Relaxed structures: CsLi2BaBr5

In CsLi2BaBr5, one Br atom in 20 (6-fold site) was replaced by S or Se. All runs used one cell of 36 atoms, in which the atoms and the lattice relaxed.

CsLi2BaBr5 (P4/mmm), relaxed in r2SCAN:
{"group": "P4/mmm", "cell": {"a": 5.321, "c": 10.152}, "sites": [["Ba", "1b", 0, 0, 0.5], ["Br", "1c", 0.5, 0.5, 0], ["Br", "4i", 0, 0.5, 0.3039], ["Cs", "1a", 0, 0, 0], ["Li", "2h", 0.5, 0.5, 0.2447]]}

CsLi2BaBr5 (P4/mmm), relaxed in r2SCAN+D4:
{"group": "P4/mmm", "cell": {"a": 5.3, "c": 10.089}, "sites": [["Ba", "1b", 0, 0, 0.5], ["Br", "1c", 0.5, 0.5, 0], ["Br", "4i", 0, 0.5, 0.3032], ["Cs", "1a", 0, 0, 0], ["Li", "2h", 0.5, 0.5, 0.2452]]}

S substituting for Br (6-fold site) in CsLi2BaBr5 (P4/mmm), 1 in 20, spin-polarized, relaxed in r2SCAN:
{"group": "I4/mmm", "cell": {"a": 10.642, "c": 20.218}, "sites": [["Ba", "8f", 0.25, 0.25, 0.25], ["Br", "2a", 0, 0, 0], ["Br", "4c", 0, 0.5, 0], ["Br", "16n", 0, 0.2499, 0.152], ["Br", "16n", 0, 0.2501, 0.349], ["Cs", "8h", 0.249, 0.249, 0.5], ["Li", "4e", 0, 0, 0.1227], ["Li", "4e", 0, 0, 0.3818], ["Li", "8g", 0, 0.5, 0.1225], ["S", "2b", 0, 0, 0.5]]}

S substituting for Br (6-fold site) in CsLi2BaBr5 (P4/mmm), 1 in 20, spin-polarized, relaxed in PBEsol:
{"group": "I4/mmm", "cell": {"a": 10.472, "c": 19.945}, "sites": [["Ba", "8f", 0.25, 0.25, 0.25], ["Br", "2a", 0, 0, 0], ["Br", "4c", 0, 0.5, 0], ["Br", "16n", 0, 0.25, 0.3489], ["Br", "16n", 0, 0.25, 0.1522], ["Cs", "8h", 0.2481, 0.2481, 0.5], ["Li", "4e", 0, 0, 0.1236], ["Li", "4e", 0, 0, 0.3812], ["Li", "8g", 0, 0.5, 0.1234], ["S", "2b", 0, 0, 0.5]]}

S substituting for Br (6-fold site) in CsLi2BaBr5 (P4/mmm), 1 in 20, spin-polarized, relaxed in r2SCAN+D4:
{"group": "I4/mmm", "cell": {"a": 10.597, "c": 20.095}, "sites": [["Ba", "8f", 0.25, 0.25, 0.25], ["Br", "2b", 0, 0, 0.5], ["Br", "4c", 0, 0.5, 0], ["Br", "16n", 0, 0.25, 0.3483], ["Br", "16n", 0, 0.2501, 0.1507], ["Cs", "8h", 0.2489, 0.2489, 0], ["Li", "4e", 0, 0, 0.1185], ["Li", "4e", 0, 0, 0.377], ["Li", "8g", 0, 0.5, 0.1228], ["S", "2a", 0, 0, 0]]}

Se substituting for Br (6-fold site) in CsLi2BaBr5 (P4/mmm), 1 in 20, spin-polarized, relaxed in r2SCAN:
{"group": "I4/mmm", "cell": {"a": 10.653, "c": 20.307}, "sites": [["Ba", "8f", 0.25, 0.25, 0.25], ["Br", "2a", 0, 0, 0], ["Br", "4c", 0, 0.5, 0], ["Br", "16n", 0, 0.2497, 0.1518], ["Br", "16n", 0, 0.2507, 0.3477], ["Cs", "8h", 0.2485, 0.2485, 0], ["Li", "4e", 0, 0, 0.1226], ["Li", "4e", 0, 0, 0.3767], ["Li", "8g", 0, 0.5, 0.1224], ["Se", "2b", 0, 0, 0.5]]}

Se substituting for Br (6-fold site) in CsLi2BaBr5 (P4/mmm), 1 in 20, spin-polarized, relaxed in PBEsol:
{"group": "I4/mmm", "cell": {"a": 10.483, "c": 20.028}, "sites": [["Ba", "8f", 0.25, 0.25, 0.25], ["Br", "2a", 0, 0, 0], ["Br", "4c", 0, 0.5, 0], ["Br", "16n", 0, 0.2498, 0.1521], ["Br", "16n", 0, 0.2505, 0.3478], ["Cs", "8h", 0.2492, 0.2492, 0], ["Li", "4e", 0, 0, 0.1235], ["Li", "4e", 0, 0, 0.3759], ["Li", "8g", 0, 0.5, 0.1233], ["Se", "2b", 0, 0, 0.5]]}

Se substituting for Br (6-fold site) in CsLi2BaBr5 (P4/mmm), 1 in 20, spin-polarized, relaxed in r2SCAN+D4:
{"group": "I4/mmm", "cell": {"a": 10.608, "c": 20.181}, "sites": [["Ba", "8f", 0.25, 0.25, 0.25], ["Br", "2a", 0, 0, 0], ["Br", "4c", 0, 0.5, 0], ["Br", "16n", 0, 0.2497, 0.1515], ["Br", "16n", 0, 0.2507, 0.3481], ["Cs", "8h", 0.2486, 0.2486, 0], ["Li", "4e", 0, 0, 0.1228], ["Li", "4e", 0, 0, 0.3764], ["Li", "8g", 0, 0.5, 0.1227], ["Se", "2b", 0, 0, 0.5]]}
